Computed properties of Ag5CuSn2 (Immm)

The starting structure is that of Ag3Sn (P-6m2), with 1/6 of the Ag replaced by Cu in one ordered arrangement.

The DFT code relaxed the cell in PBE, with the DFT code's soft PAW datasets, plane waves to 420 eV, Gaussian smearing of 0.1 eV.

Computing times, on virtual CPUs of a shared Intel Xeon (Granite Rapids) server
Method | k-points | One run
PBE | 10×10×10 | 2.6 min on 2 CPUs
r2SCAN | 10×10×10 | 2.5 min on 2 CPUs
One run is the wall time to compute the 8-atom cell from scratch, at fixed geometry with those k-points, plus any analysis of its bands, orbitals and charges, which differs between methods.

A machine-learned potential finds that this structure, once disturbed, distorts and gains at least 12 meV per atom. The density of states is a broadened average over interpolated bands, and can be 20% or more from the value at the Fermi level itself. PBE: This metal's shear constants change too much with the k-mesh or smearing to give. The k-mesh alone can make changes of about 3% in the density of states, so its trend here is hardly resolved.

data_Ag5CuSn2
_symmetry_space_group_name_H-M 'Immm'
_symmetry_Int_Tables_number 71
_cell_length_a 3.613
_cell_length_b 4.327
_cell_length_c 20.538
_cell_angle_alpha 90
_cell_angle_beta 90
_cell_angle_gamma 90
loop_
_atom_site_label
_atom_site_fract_x
_atom_site_fract_y
_atom_site_fract_z
Cu1 0 0 0.5
Ag1 0 0 0
Ag2 0.5 0 0.1095
Ag3 0 0.5 0.0968
Sn1 0 0 0.2865

Method | Formation energy (eV/atom) | Volume per atom (Å³) | Density of states at E_F (states/eV per atom) | Highest phonon at Γ (cm⁻¹)
PBE | 0.091 | 20.07 | 0.33 | 165

It has no band gap in PBE. The machine-learned potential SevenNet-l3i5 has no result, as it relaxes the parent to another structure.

In PBE it is unstable against its elements.